Relaxed structures: K2Ag2SiGeO6

In K2Ag2SiGeO6, one Ag atom in 6 (site 2 of 2) was replaced by Ni, Zn or Hg. All runs used one cell of 36 atoms, in which the atoms and the lattice relaxed.

Ni substituting for Ag (site 2 of 2) in K2Ag2SiGeO6 (C2), 1 in 6, spin-polarized, relaxed in PBEsol:
36
Lattice="3.0122 5.4359 -4.7654 -3.0122 5.4359 4.7654 6.1467 0 6.0516" pbc="T T T"
Si 3.022 6.12 -3.467
O 4.102 5.176 -2.568
O 2.006 5.922 -1.888
O 3.115 3.163 -0.904
Ge 3.136 4.886 -0.884
K 3.078 8.183 -0.779
Ni 6.096 6.312 -0.441
O 4.309 5.824 0.162
O 2.055 5.168 0.745
O 0.01 2.295 1.299
Ag 0.01 4.706 1.299
K 0.01 8.098 1.299
K 3.036 2.633 1.661
O 8.089 5.176 1.685
Si 3.096 5.998 1.766
O 3.157 7.591 1.81
Ag 6.1 4.88 2.085
K 6.144 8.069 2.222
O 4.113 4.979 2.666
O 1.983 5.709 3.284
Ag 0.009 6.039 3.882
O 3.084 2.953 4.324
Ge 3.084 4.697 4.324
K 3.084 8.212 4.324
O -1.986 5.922 4.485
K 6.101 2.747 4.662
Ag 6.158 6.039 4.766
O 6.065 8.599 4.787
O 4.184 5.709 5.364
O 2.054 4.979 5.983
Ag 0.067 4.88 6.563
O 3.01 7.591 6.838
Si 3.071 5.998 6.882
O 4.112 5.168 7.904
O 1.858 5.824 8.486
Ge 3.031 4.886 9.532

Zn substituting for Ag (site 2 of 2) in K2Ag2SiGeO6 (C2), 1 in 6, relaxed in PBEsol:
36
Lattice="3.3468 5.4615 -5.0797 -3.3468 5.4615 5.0797 5.6789 0 5.7271" pbc="T T T"
Si 3.262 6.135 -3.756
O 4.378 5.23 -2.854
O 2.219 5.947 -2.162
O 3.209 3.192 -1.173
Ge 3.298 4.923 -1.117
K 2.958 8.21 -1.006
O 4.568 5.736 -0.14
O 2.115 5.197 0.477
O 7.825 5.23 1.069
O -0.085 2.29 1.324
Ag -0.085 4.545 1.324
K -0.085 8.233 1.324
K 3.069 2.654 1.397
O 2.978 7.577 1.648
Si 2.741 6.011 1.773
Ag 5.885 4.872 1.89
K 5.787 8.116 1.898
O 3.86 5.032 2.599
O 1.626 5.705 3.09
Ag -0.404 6.146 3.864
Zn 2.755 1.01 4.187
O 2.755 2.962 4.187
Ge 2.755 4.712 4.187
K 2.755 8.401 4.187
K 5.899 2.749 4.301
Ag 5.914 6.146 4.511
O 5.648 8.653 4.468
O -2.388 5.947 4.81
O 3.883 5.705 5.285
O 1.65 5.032 5.776
Ag -0.376 4.872 6.485
Si 2.769 6.011 6.602
O 2.531 7.577 6.727
O 3.395 5.197 7.897
O 0.942 5.736 8.515
Ge 2.212 4.923 9.492

Hg substituting for Ag (site 2 of 2) in K2Ag2SiGeO6 (C2), 1 in 6, relaxed in PBEsol:
36
Lattice="3.1387 5.5629 -4.8142 -3.1387 5.5629 4.8142 6.1614 0 5.963" pbc="T T T"
Si 3.129 6.134 -3.515
O 4.183 5.217 -2.541
O 1.977 5.915 -2.004
O 3.024 3.209 -0.92
Ge 3.058 4.931 -0.925
K 2.971 8.345 -0.917
Hg 6.21 6.36 -0.533
O 4.068 5.986 0.143
O 1.968 5.217 0.751
O -0.01 2.177 1.299
Ag -0.01 4.985 1.299
K -0.01 8.282 1.299
O 8.236 5.217 1.474
K 2.859 2.774 1.638
Si 3.027 6.184 1.686
O 2.962 7.791 1.683
Ag 6.167 4.945 2.013
O 4.131 5.264 2.615
O 1.961 5.947 3.243
Ag -0.016 6.185 3.929
O 3.071 3.224 4.281
Ge 3.071 4.955 4.281
K 3.071 8.329 4.281
O -1.997 5.915 4.603
Ag 6.158 6.185 4.632
K 6.309 2.782 4.664
O 6.257 8.772 4.668
O 4.182 5.947 5.319
O 2.011 5.264 5.947
Ag -0.024 4.945 6.549
K 3.283 2.774 6.924
Si 3.116 6.184 6.876
O 3.18 7.791 6.879
O 4.174 5.217 7.81
O 2.074 5.986 8.418
Ge 3.084 4.931 9.487
